Relaxed structures: MgScPt

In MgScPt, one Pt atom in 18 (next to 6 Mg and 3 Sc) was replaced by Pd or Au. All runs used one cell of 54 atoms, in which the atoms and the lattice relaxed.

MgScPt (P31m), relaxed in r2SCAN:
{"group": "P31m", "cell": {"a": 7.077, "c": 3.917}, "sites": [["Mg", "3c", 0, 0.2522, 0.5002], ["Pt", "1a", 0, 0, 0.001], ["Pt", "2b", "1/3", "2/3", 0.4998], ["Sc", "3c", 0, 0.5921, 0.9996]]}

MgScPt (P31m), relaxed in PBEsol:
{"group": "P31m", "cell": {"a": 7.082, "c": 3.845}, "sites": [["Mg", "3c", 0, 0.7459, 0.4999], ["Pt", "1a", 0, 0, 0.9992], ["Pt", "2b", "1/3", "2/3", 0.4998], ["Sc", "3c", 0, 0.4072, 0.0005]]}

MgScPt (P31m), relaxed in HSE06:
{"group": "P31m", "cell": {"a": 7.075, "c": 3.939}, "sites": [["Mg", "3c", 0, 0.2523, 0.5003], ["Pt", "1a", 0, 0, 0.0012], ["Pt", "2b", "1/3", "2/3", 0.4995], ["Sc", "3c", 0, 0.5925, 0.9997]]}

MgScPt (P31m), relaxed in HISS:
{"group": "P31m", "cell": {"a": 7.062, "c": 3.952}, "sites": [["Mg", "3c", 0, 0.7483, 0.4998], ["Pt", "1a", 0, 0, 0.9991], ["Pt", "2b", "1/3", "2/3", 0.5006], ["Sc", "3c", 0, 0.4079, 0.0001]]}

Pd substituting for Pt (next to 6 Mg and 3 Sc) in MgScPt (P31m), 1 in 18, relaxed in r2SCAN:
{"group": "R3m", "cell": {"a": 12.283, "c": 23.404}, "sites": [["Mg", "9b", 0.1672, 0.0836, 0.2494], ["Mg", "9b", 0.1674, 0.0837, 0.4172], ["Mg", "9b", 0.1682, 0.0841, 0.75], ["Mg", "9b", 0.1686, 0.0843, 0.9172], ["Mg", "9b", 0.169, 0.0845, 0.5835], ["Mg", "9b", 0.1692, 0.0846, 0.0828], ["Pd", "3a", 0, 0, 0.0003], ["Pt", "3a", 0, 0, 0.1658], ["Pt", "3a", 0, 0, 0.3334], ["Pt", "3a", 0, 0, 0.5007], ["Pt", "3a", 0, 0, 0.6668], ["Pt", "3a", 0, 0, 0.8339], ["Pt", "18c", 0.0001, 0.333, 0.4166], ["Pt", "18c", 0.0006, 0.3336, 0.9167], ["Sc", "9b", 0.0564, 0.5282, 0.6666], ["Sc", "9b", 0.0612, 0.5306, 0.1667], ["Sc", "9b", 0.0615, 0.5308, 0.8328], ["Sc", "9b", 0.0617, 0.5308, 0.3332], ["Sc", "9b", 0.0617, 0.5308, 0.5003], ["Sc", "9b", 0.0625, 0.5312, 0]]}

Pd substituting for Pt (next to 6 Mg and 3 Sc) in MgScPt (P31m), 1 in 18, relaxed in PBEsol:
{"group": "R3m", "cell": {"a": 12.298, "c": 22.946}, "sites": [["Mg", "9b", 0.1681, 0.0841, 0.2492], ["Mg", "9b", 0.1685, 0.0843, 0.4173], ["Mg", "9b", 0.1693, 0.0846, 0.7501], ["Mg", "9b", 0.1698, 0.0849, 0.9175], ["Mg", "9b", 0.1705, 0.0853, 0.5835], ["Mg", "9b", 0.1706, 0.0853, 0.0825], ["Pd", "3a", 0, 0, 0.0003], ["Pt", "3a", 0, 0, 0.1654], ["Pt", "3a", 0, 0, 0.3335], ["Pt", "3a", 0, 0, 0.5009], ["Pt", "3a", 0, 0, 0.6666], ["Pt", "3a", 0, 0, 0.8341], ["Pt", "18c", 0.0003, 0.333, 0.4166], ["Pt", "18c", 0.0008, 0.3337, 0.9168], ["Sc", "9b", 0.0567, 0.5283, 0.6666], ["Sc", "9b", 0.0614, 0.5307, 0.1668], ["Sc", "9b", 0.0621, 0.531, 0.5003], ["Sc", "9b", 0.0622, 0.5311, 0.8326], ["Sc", "9b", 0.0626, 0.5313, 0.3332], ["Sc", "9b", 0.063, 0.5315, 0]]}

Pd substituting for Pt (next to 6 Mg and 3 Sc) in MgScPt (P31m), 1 in 18, relaxed in HSE06:
{"group": "R3m", "cell": {"a": 12.281, "c": 23.544}, "sites": [["Mg", "9b", 0.1673, 0.0836, 0.2494], ["Mg", "9b", 0.1674, 0.0837, 0.4173], ["Mg", "9b", 0.1684, 0.0842, 0.7499], ["Mg", "9b", 0.1686, 0.0843, 0.9171], ["Mg", "9b", 0.1691, 0.0846, 0.5835], ["Mg", "9b", 0.1693, 0.0846, 0.083], ["Pd", "3a", 0, 0, 0.0004], ["Pt", "3a", 0, 0, 0.166], ["Pt", "3a", 0, 0, 0.3335], ["Pt", "3a", 0, 0, 0.5008], ["Pt", "3a", 0, 0, 0.6667], ["Pt", "3a", 0, 0, 0.8338], ["Pt", "18c", 0, 0.333, 0.4165], ["Pt", "18c", 0.0007, 0.3334, 0.9167], ["Sc", "9b", 0.0561, 0.5281, 0.6667], ["Sc", "9b", 0.0615, 0.5308, 0.1667], ["Sc", "9b", 0.0617, 0.5308, 0.833], ["Sc", "9b", 0.062, 0.531, 0.3332], ["Sc", "9b", 0.062, 0.531, 0.5003], ["Sc", "9b", 0.0629, 0.5314, 0]]}

Pd substituting for Pt (next to 6 Mg and 3 Sc) in MgScPt (P31m), 1 in 18, relaxed in HISS:
{"group": "R3m", "cell": {"a": 12.26, "c": 23.624}, "sites": [["Mg", "9b", 0.1669, 0.0835, 0.4173], ["Mg", "9b", 0.167, 0.0835, 0.2494], ["Mg", "9b", 0.1681, 0.0841, 0.7498], ["Mg", "9b", 0.1683, 0.0842, 0.917], ["Mg", "9b", 0.1688, 0.0844, 0.5835], ["Mg", "9b", 0.169, 0.0845, 0.0832], ["Pd", "3a", 0, 0, 0.0004], ["Pt", "3a", 0, 0, 0.1661], ["Pt", "3a", 0, 0, 0.3335], ["Pt", "3a", 0, 0, 0.5007], ["Pt", "3a", 0, 0, 0.6666], ["Pt", "3a", 0, 0, 0.8337], ["Pt", "18c", 0, 0.3341, 0.5834], ["Pt", "18c", 0.0003, 0.3336, 0.0831], ["Sc", "9b", 0.0552, 0.5276, 0.6668], ["Sc", "9b", 0.0612, 0.5306, 0.8331], ["Sc", "9b", 0.0613, 0.5307, 0.1666], ["Sc", "9b", 0.0618, 0.5309, 0.3332], ["Sc", "9b", 0.0619, 0.531, 0.5003], ["Sc", "9b", 0.0627, 0.5313, 0]]}

Au substituting for Pt (next to 6 Mg and 3 Sc) in MgScPt (P31m), 1 in 18, relaxed in r2SCAN:
{"group": "R3m", "cell": {"a": 12.271, "c": 23.524}, "sites": [["Au", "3a", 0, 0, 0.0001], ["Mg", "9b", 0.1667, 0.0833, 0.249], ["Mg", "9b", 0.1668, 0.0834, 0.4172], ["Mg", "9b", 0.1681, 0.084, 0.7503], ["Mg", "9b", 0.1686, 0.0843, 0.5837], ["Mg", "9b", 0.1706, 0.0853, 0.916], ["Mg", "9b", 0.171, 0.0855, 0.084], ["Pt", "3a", 0, 0, 0.1656], ["Pt", "3a", 0, 0, 0.3333], ["Pt", "3a", 0, 0, 0.5009], ["Pt", "3a", 0, 0, 0.667], ["Pt", "3a", 0, 0, 0.834], ["Pt", "18c", 0.0003, 0.3326, 0.25], ["Pt", "18c", 0.0004, 0.3325, 0.4165], ["Sc", "9b", 0.055, 0.5275, 0.6665], ["Sc", "9b", 0.0612, 0.5306, 0.8327], ["Sc", "9b", 0.0616, 0.5308, 0.3334], ["Sc", "9b", 0.0621, 0.531, 0.5006], ["Sc", "9b", 0.0621, 0.531, 0.1666], ["Sc", "9b", 0.0627, 0.5314, 0.9999]]}

Au substituting for Pt (next to 6 Mg and 3 Sc) in MgScPt (P31m), 1 in 18, relaxed in PBEsol:
{"group": "R3m", "cell": {"a": 12.308, "c": 22.98}, "sites": [["Au", "3a", 0, 0, 0.0002], ["Mg", "9b", 0.1678, 0.0839, 0.4173], ["Mg", "9b", 0.168, 0.084, 0.2488], ["Mg", "9b", 0.1697, 0.0848, 0.7503], ["Mg", "9b", 0.1703, 0.0851, 0.5839], ["Mg", "9b", 0.172, 0.086, 0.9162], ["Mg", "9b", 0.1728, 0.0864, 0.0838], ["Pt", "3a", 0, 0, 0.1653], ["Pt", "3a", 0, 0, 0.3332], ["Pt", "3a", 0, 0, 0.5012], ["Pt", "3a", 0, 0, 0.6671], ["Pt", "3a", 0, 0, 0.834], ["Pt", "18c", 0.0002, 0.3324, 0.2501], ["Pt", "18c", 0.0005, 0.3323, 0.4166], ["Sc", "9b", 0.055, 0.5275, 0.6665], ["Sc", "9b", 0.0615, 0.5308, 0.8325], ["Sc", "9b", 0.0622, 0.5311, 0.3333], ["Sc", "9b", 0.0626, 0.5313, 0.1667], ["Sc", "9b", 0.0627, 0.5313, 0.5006], ["Sc", "9b", 0.0635, 0.5317, 0.9999]]}

Au substituting for Pt (next to 6 Mg and 3 Sc) in MgScPt (P31m), 1 in 18, relaxed in HSE06:
{"group": "R3m", "cell": {"a": 12.252, "c": 23.73}, "sites": [["Au", "3a", 0, 0, 0.0003], ["Mg", "9b", 0.1664, 0.0832, 0.4171], ["Mg", "9b", 0.1666, 0.0833, 0.2489], ["Mg", "9b", 0.168, 0.084, 0.7503], ["Mg", "9b", 0.1684, 0.0842, 0.5838], ["Mg", "9b", 0.1706, 0.0853, 0.9159], ["Mg", "9b", 0.1711, 0.0856, 0.0842], ["Pt", "3a", 0, 0, 0.1657], ["Pt", "3a", 0, 0, 0.3332], ["Pt", "3a", 0, 0, 0.5009], ["Pt", "3a", 0, 0, 0.6671], ["Pt", "3a", 0, 0, 0.8341], ["Pt", "18c", 0.0003, 0.3327, 0.2499], ["Pt", "18c", 0.0005, 0.3324, 0.4165], ["Sc", "9b", 0.0548, 0.5274, 0.6666], ["Sc", "9b", 0.0613, 0.5307, 0.8327], ["Sc", "9b", 0.0616, 0.5308, 0.3335], ["Sc", "9b", 0.0624, 0.5312, 0.5006], ["Sc", "9b", 0.0624, 0.5312, 0.1667], ["Sc", "9b", 0.063, 0.5315, 0.9999]]}

Au substituting for Pt (next to 6 Mg and 3 Sc) in MgScPt (P31m), 1 in 18, relaxed in HISS:
{"group": "R3m", "cell": {"a": 12.228, "c": 23.816}, "sites": [["Au", "3a", 0, 0, 0.0003], ["Mg", "9b", 0.1661, 0.083, 0.4171], ["Mg", "9b", 0.1663, 0.0832, 0.2489], ["Mg", "9b", 0.1675, 0.0838, 0.7503], ["Mg", "9b", 0.168, 0.084, 0.5838], ["Mg", "9b", 0.1702, 0.0851, 0.9159], ["Mg", "9b", 0.1708, 0.0854, 0.0843], ["Pt", "3a", 0, 0, 0.1657], ["Pt", "3a", 0, 0, 0.3331], ["Pt", "3a", 0, 0, 0.5008], ["Pt", "3a", 0, 0, 0.6671], ["Pt", "3a", 0, 0, 0.8341], ["Pt", "18c", 0.0003, 0.3327, 0.2498], ["Pt", "18c", 0.0006, 0.3325, 0.4165], ["Sc", "9b", 0.0543, 0.5272, 0.6666], ["Sc", "9b", 0.0611, 0.5306, 0.8327], ["Sc", "9b", 0.0612, 0.5306, 0.3335], ["Sc", "9b", 0.0621, 0.531, 0.5006], ["Sc", "9b", 0.0621, 0.5311, 0.1667], ["Sc", "9b", 0.0627, 0.5314, 0.9999]]}
